Relaxed structures: SrScAgTe3

In SrScAgTe3, one Ag atom in 4 was replaced by Mg, Cu or Cd. All runs used one cell of 24 atoms, in which the atoms and the lattice relaxed.

SrScAgTe3 (P21/m), relaxed in r2SCAN+D3(BJ):
{"group": "P2_1/m", "cell": {"a": 8.518, "b": 4.302, "c": 9.873, "beta": 105.0}, "sites": [["Ag", "2e", 0.0813, 0.75, 0.086], ["Sc", "2e", 0.3206, 0.25, 0.3354], ["Sr", "2e", 0.2078, 0.75, 0.7601], ["Te", "2e", 0.0966, 0.75, 0.3711], ["Te", "2e", 0.2756, 0.25, 0.032], ["Te", "2e", 0.4384, 0.25, 0.645]]}

SrScAgTe3 (P21/m), relaxed in HISS:
{"group": "P2_1/m", "cell": {"a": 8.66, "b": 4.332, "c": 9.872, "beta": 104.93}, "sites": [["Ag", "2e", 0.0816, 0.75, 0.0863], ["Sc", "2e", 0.3228, 0.25, 0.337], ["Sr", "2e", 0.2043, 0.75, 0.7567], ["Te", "2e", 0.1021, 0.75, 0.3729], ["Te", "2e", 0.2687, 0.25, 0.0314], ["Te", "2e", 0.4401, 0.25, 0.6458]]}

Mg substituting for Ag in SrScAgTe3 (P21/m), 1 in 4, relaxed in r2SCAN:
24
Lattice="0 -8.676 0 8.7707 -4.338 0.0506 -2.59 -4.338 9.53" pbc="T T T"
Te 2.216 -7.567 0.281
Te 2.216 -3.278 0.281
Mg 0.512 -5.422 0.788
Ag 0.459 -1.084 0.81
Sr 6.36 -11.96 2.466
Sr 6.36 -7.561 2.466
Sc 2.014 -7.644 3.312
Sc 2.014 -3.201 3.312
Te 4.029 -9.76 3.359
Te 3.997 -5.422 3.363
Te -0.039 -5.422 3.481
Te -0.051 -9.76 3.554
Te 6.24 -11.919 6.026
Te 6.24 -7.602 6.026
Te 2.181 -11.955 6.241
Te 2.181 -7.566 6.241
Sc 4.229 -14.098 6.301
Sc 4.196 -9.76 6.357
Sr -0.164 -9.76 7.029
Sr -0.228 -5.422 7.134
Ag 5.667 -16.331 8.76
Ag 5.667 -11.866 8.76
Te 4.017 -14.098 9.318
Te 3.853 -9.76 9.301

Mg substituting for Ag in SrScAgTe3 (P21/m), 1 in 4, relaxed in PBEsol:
24
Lattice="0 -8.5359 0 8.5481 -4.268 0.0225 -2.5543 -4.268 9.4171" pbc="T T T"
Te 2.206 -7.466 0.286
Te 2.206 -3.204 0.286
Mg 0.496 -5.335 0.799
Ag 0.439 -1.067 0.844
Sr 6.18 -11.767 2.364
Sr 6.18 -7.439 2.364
Te 3.925 -9.603 3.304
Sc 1.927 -7.528 3.261
Te 3.879 -5.335 3.304
Sc 1.927 -3.142 3.261
Te -0.114 -9.603 3.545
Te -0.097 -5.335 3.48
Te 6.107 -11.728 5.9
Te 6.107 -7.477 5.9
Sc 4.126 -13.871 6.215
Te 2.104 -11.761 6.156
Te 2.104 -7.445 6.156
Sc 4.095 -9.603 6.265
Sr -0.17 -9.603 7.005
Sr -0.235 -5.335 7.082
Ag 5.502 -16.054 8.592
Ag 5.502 -11.688 8.592
Te 3.826 -13.871 9.161
Te 3.705 -9.603 9.152

Mg substituting for Ag in SrScAgTe3 (P21/m), 1 in 4, relaxed in r2SCAN+D3(BJ):
24
Lattice="0 -8.6177 0 8.6516 -4.3089 0.0394 -2.5667 -4.3089 9.4705" pbc="T T T"
Te 2.219 -7.515 0.281
Te 2.219 -3.257 0.281
Mg 0.506 -5.386 0.787
Ag 0.459 -1.077 0.816
Sr 6.259 -11.88 2.418
Sr 6.259 -7.51 2.418
Te 3.975 -9.695 3.328
Sc 1.971 -7.592 3.287
Te 3.94 -5.386 3.334
Sc 1.971 -3.18 3.287
Te -0.081 -9.695 3.542
Te -0.067 -5.386 3.466
Te 6.172 -11.839 5.969
Te 6.172 -7.551 5.969
Te 2.14 -11.875 6.2
Te 2.14 -7.514 6.2
Sc 4.175 -14.004 6.257
Sc 4.14 -9.695 6.307
Sr -0.158 -9.695 7.013
Sr -0.22 -5.386 7.109
Ag 5.576 -16.22 8.686
Ag 5.576 -11.788 8.686
Te 3.917 -14.004 9.248
Te 3.756 -9.695 9.23

Mg substituting for Ag in SrScAgTe3 (P21/m), 1 in 4, relaxed in HSE06:
24
Lattice="0 -8.6716 0 8.7064 -4.3358 0.0377 -2.5851 -4.3358 9.525" pbc="T T T"
Te 2.21 -7.561 0.29
Te 2.21 -3.278 0.29
Mg 0.512 -5.42 0.798
Ag 0.472 -1.084 0.839
Sr 6.302 -11.956 2.444
Sr 6.302 -7.555 2.444
Sc 1.984 -7.641 3.302
Sc 1.984 -3.199 3.302
Te 3.994 -9.756 3.368
Te 3.954 -5.42 3.37
Te -0.051 -5.42 3.487
Te -0.065 -9.756 3.574
Te 6.19 -11.913 5.993
Te 6.19 -7.598 5.993
Te 2.158 -11.949 6.218
Te 2.158 -7.562 6.218
Sc 4.198 -14.091 6.295
Sc 4.161 -9.756 6.344
Sr -0.167 -9.756 7.036
Sr -0.233 -5.42 7.131
Ag 5.607 -16.318 8.72
Ag 5.607 -11.865 8.72
Te 3.965 -14.091 9.297
Te 3.814 -9.756 9.279

Cu substituting for Ag in SrScAgTe3 (P21/m), 1 in 4, relaxed in r2SCAN:
24
Lattice="0 -8.6278 0 8.6998 -4.3139 0.0503 -2.569 -4.3139 9.4967" pbc="T T T"
Te 2.2 -7.448 0.314
Te 2.2 -3.337 0.314
Cu 0.508 -5.392 0.805
Ag 0.517 -1.078 0.804
Sr 6.316 -11.872 2.369
Sr 6.316 -7.54 2.369
Sc 1.944 -7.542 3.212
Sc 1.944 -3.243 3.212
Te 3.956 -9.706 3.356
Te -0.053 -5.392 3.38
Te 3.97 -5.392 3.39
Te -0.067 -9.706 3.541
Te 6.189 -11.846 6
Te 6.189 -7.566 6
Te 2.148 -11.877 6.185
Te 2.148 -7.535 6.185
Sc 4.164 -9.706 6.337
Sc 4.184 -14.02 6.357
Sr -0.213 -9.706 7.143
Sr -0.205 -5.392 7.221
Ag 5.688 -16.139 8.769
Ag 5.688 -11.901 8.769
Te 3.893 -9.706 9.246
Te 3.946 -14.02 9.283

Cu substituting for Ag in SrScAgTe3 (P21/m), 1 in 4, relaxed in PBEsol:
24
Lattice="0 -8.4906 0 8.4221 -4.2453 0.003 -2.5384 -4.2453 9.4499" pbc="T T T"
Te 2.163 -7.326 0.329
Te 2.163 -3.288 0.329
Cu 0.461 -5.307 0.826
Ag 0.493 -1.061 0.852
Sr 6.067 -11.685 2.254
Sr 6.067 -7.419 2.254
Sc 1.831 -7.426 3.173
Sc 1.831 -3.187 3.173
Te 3.819 -9.552 3.339
Te -0.136 -5.307 3.373
Te 3.828 -5.307 3.372
Te -0.152 -9.552 3.539
Te 6.033 -11.656 5.909
Te 6.033 -7.448 5.909
Te 2.047 -11.691 6.112
Te 2.047 -7.413 6.112
Sc 4.06 -13.797 6.307
Sc 4.034 -9.552 6.288
Sr -0.205 -9.552 7.163
Sr -0.196 -5.307 7.257
Ag 5.455 -15.9 8.619
Ag 5.455 -11.695 8.619
Te 3.671 -9.552 9.142
Te 3.736 -13.797 9.181

Cu substituting for Ag in SrScAgTe3 (P21/m), 1 in 4, relaxed in r2SCAN+D3(BJ):
24
Lattice="0 -8.5684 0 8.5546 -4.2842 0.0279 -2.5504 -4.2842 9.4679" pbc="T T T"
Te 2.199 -7.398 0.319
Te 2.199 -3.313 0.319
Cu 0.505 -5.355 0.815
Ag 0.506 -1.071 0.814
Sr 6.179 -11.791 2.311
Sr 6.179 -7.488 2.311
Sc 1.887 -7.491 3.195
Sc 1.887 -3.219 3.195
Te 3.887 -9.639 3.341
Te -0.095 -5.355 3.369
Te 3.899 -5.355 3.376
Te -0.11 -9.639 3.532
Te 6.107 -11.763 5.959
Te 6.107 -7.516 5.959
Te 2.093 -11.796 6.148
Te 2.093 -7.482 6.148
Sc 4.117 -13.924 6.324
Sc 4.094 -9.639 6.304
Sr -0.202 -9.639 7.147
Sr -0.191 -5.355 7.235
Ag 5.567 -16.026 8.707
Ag 5.567 -11.821 8.707
Te 3.814 -13.924 9.226
Te 3.765 -9.639 9.19

Cu substituting for Ag in SrScAgTe3 (P21/m), 1 in 4, relaxed in HISS:
24
Lattice="0 -8.6302 0 8.6886 -4.3151 0.0454 -2.5709 -4.3151 9.4724" pbc="T T T"
Te 2.185 -7.461 0.317
Te 2.185 -3.327 0.317
Cu 0.515 -5.394 0.816
Ag 0.52 -1.079 0.818
Sr 6.298 -11.873 2.351
Sr 6.298 -7.545 2.351
Sc 1.937 -7.545 3.215
Sc 1.937 -3.243 3.215
Te 3.942 -9.709 3.353
Te -0.054 -5.394 3.401
Te 3.955 -5.394 3.381
Te -0.065 -9.709 3.547
Te 6.176 -11.852 5.967
Te 6.176 -7.566 5.967
Te 2.152 -11.879 6.161
Te 2.152 -7.539 6.161
Sc 4.179 -14.024 6.324
Sc 4.162 -9.709 6.308
Sr -0.202 -9.709 7.137
Sr -0.193 -5.394 7.2
Ag 5.663 -16.151 8.723
Ag 5.663 -11.898 8.723
Te 3.94 -14.024 9.245
Te 3.894 -9.709 9.213

Cu substituting for Ag in SrScAgTe3 (P21/m), 1 in 4, relaxed in HSE06:
24
Lattice="0 -8.62 0 8.6647 -4.31 0.0386 -2.5714 -4.31 9.4963" pbc="T T T"
Te 2.191 -7.451 0.319
Te 2.191 -3.324 0.319
Cu 0.507 -5.387 0.829
Ag 0.515 -1.078 0.834
Sr 6.284 -11.86 2.342
Sr 6.284 -7.535 2.342
Sc 1.926 -7.537 3.214
Sc 1.926 -3.238 3.214
Te 3.933 -9.698 3.362
Te -0.065 -5.388 3.413
Te 3.945 -5.388 3.391
Te -0.077 -9.698 3.561
Te 6.163 -11.837 5.97
Te 6.163 -7.558 5.97
Te 2.137 -11.865 6.169
Te 2.137 -7.53 6.169
Sc 4.167 -14.008 6.343
Sc 4.148 -9.698 6.327
Sr -0.213 -9.698 7.161
Sr -0.204 -5.387 7.229
Ag 5.643 -16.132 8.725
Ag 5.643 -11.883 8.725
Te 3.863 -9.698 9.228
Te 3.911 -14.008 9.262

Cd substituting for Ag in SrScAgTe3 (P21/m), 1 in 4, relaxed in r2SCAN:
24
Lattice="0 -8.6806 0 8.746 -4.3403 0.0535 -2.5792 -4.3403 9.5494" pbc="T T T"
Te 2.274 -7.615 0.292
Te 2.274 -3.236 0.292
Cd 0.51 -5.425 0.743
Ag 0.464 -1.085 0.801
Sr 6.346 -11.962 2.462
Sr 6.346 -7.569 2.462
Sc 2.008 -7.642 3.309
Sc 2.008 -3.209 3.309
Te 4.026 -9.766 3.389
Te 3.99 -5.425 3.379
Te -0.048 -5.425 3.506
Te -0.051 -9.766 3.554
Te 6.23 -11.934 6.057
Te 6.23 -7.597 6.057
Te 2.172 -11.953 6.244
Te 2.172 -7.579 6.244
Sc 4.207 -14.106 6.322
Sc 4.191 -9.766 6.373
Sr -0.162 -9.766 7.083
Sr -0.225 -5.425 7.151
Ag 5.637 -16.321 8.781
Ag 5.637 -11.891 8.781
Te 3.909 -14.106 9.317
Te 3.859 -9.766 9.327

Cd substituting for Ag in SrScAgTe3 (P21/m), 1 in 4, relaxed in PBEsol:
24
Lattice="0 -8.538 0 8.4985 -4.269 0.0232 -2.5387 -4.269 9.4498" pbc="T T T"
Te 2.257 -7.505 0.304
Te 2.257 -3.168 0.304
Cd 0.493 -5.336 0.773
Ag 0.443 -1.067 0.839
Sr 6.141 -11.765 2.347
Sr 6.141 -7.446 2.347
Te 3.908 -9.605 3.341
Sc 1.908 -7.519 3.257
Te 3.864 -5.336 3.331
Sc 1.908 -3.153 3.257
Te -0.121 -9.605 3.545
Te -0.115 -5.336 3.503
Te 6.086 -11.739 5.937
Te 6.086 -7.471 5.937
Sc 4.095 -13.874 6.244
Te 2.085 -11.754 6.16
Te 2.085 -7.457 6.16
Sc 4.081 -9.605 6.288
Sr -0.168 -9.605 7.086
Sr -0.223 -5.336 7.126
Ag 5.455 -16.041 8.619
Ag 5.455 -11.707 8.619
Te 3.708 -13.874 9.167
Te 3.69 -9.605 9.183

Cd substituting for Ag in SrScAgTe3 (P21/m), 1 in 4, relaxed in r2SCAN+D3(BJ):
24
Lattice="0 -8.6203 0 8.6189 -4.3101 0.0384 -2.5579 -4.3101 9.4954" pbc="T T T"
Te 2.28 -7.563 0.292
Te 2.28 -3.212 0.292
Cd 0.506 -5.388 0.747
Ag 0.462 -1.078 0.806
Sr 6.234 -11.879 2.408
Sr 6.234 -7.517 2.408
Sc 1.959 -7.588 3.282
Sc 1.959 -3.187 3.282
Te 3.965 -9.698 3.362
Te 3.926 -5.388 3.353
Te -0.087 -9.698 3.54
Te -0.083 -5.388 3.493
Te 6.158 -11.851 6.001
Te 6.158 -7.544 6.001
Te 2.127 -11.869 6.201
Te 2.127 -7.527 6.201
Sc 4.149 -14.008 6.279
Sc 4.131 -9.698 6.325
Sr -0.157 -9.698 7.078
Sr -0.214 -5.388 7.133
Ag 5.535 -16.205 8.707
Ag 5.535 -11.811 8.707
Te 3.796 -14.008 9.247
Te 3.753 -9.698 9.257

Cd substituting for Ag in SrScAgTe3 (P21/m), 1 in 4, relaxed in HSE06:
24
Lattice="0 -8.6783 0 8.6746 -4.3392 0.0394 -2.5736 -4.3392 9.5525" pbc="T T T"
Te 2.262 -7.613 0.302
Te 2.262 -3.235 0.302
Cd 0.515 -5.424 0.767
Ag 0.468 -1.085 0.834
Sr 6.279 -11.96 2.438
Sr 6.279 -7.566 2.438
Sc 1.974 -7.642 3.302
Sc 1.974 -3.206 3.302
Te 3.986 -9.763 3.401
Te 3.944 -5.424 3.389
Te -0.061 -5.424 3.519
Te -0.069 -9.763 3.576
Te 6.178 -11.929 6.026
Te 6.178 -7.597 6.026
Te 2.147 -11.95 6.225
Te 2.147 -7.576 6.225
Sc 4.175 -14.102 6.317
Sc 4.154 -9.763 6.366
Sr -0.163 -9.763 7.094
Sr -0.225 -5.424 7.163
Ag 5.568 -16.32 8.739
Ag 5.568 -11.884 8.739
Te 3.863 -14.102 9.302
Te 3.807 -9.763 9.31
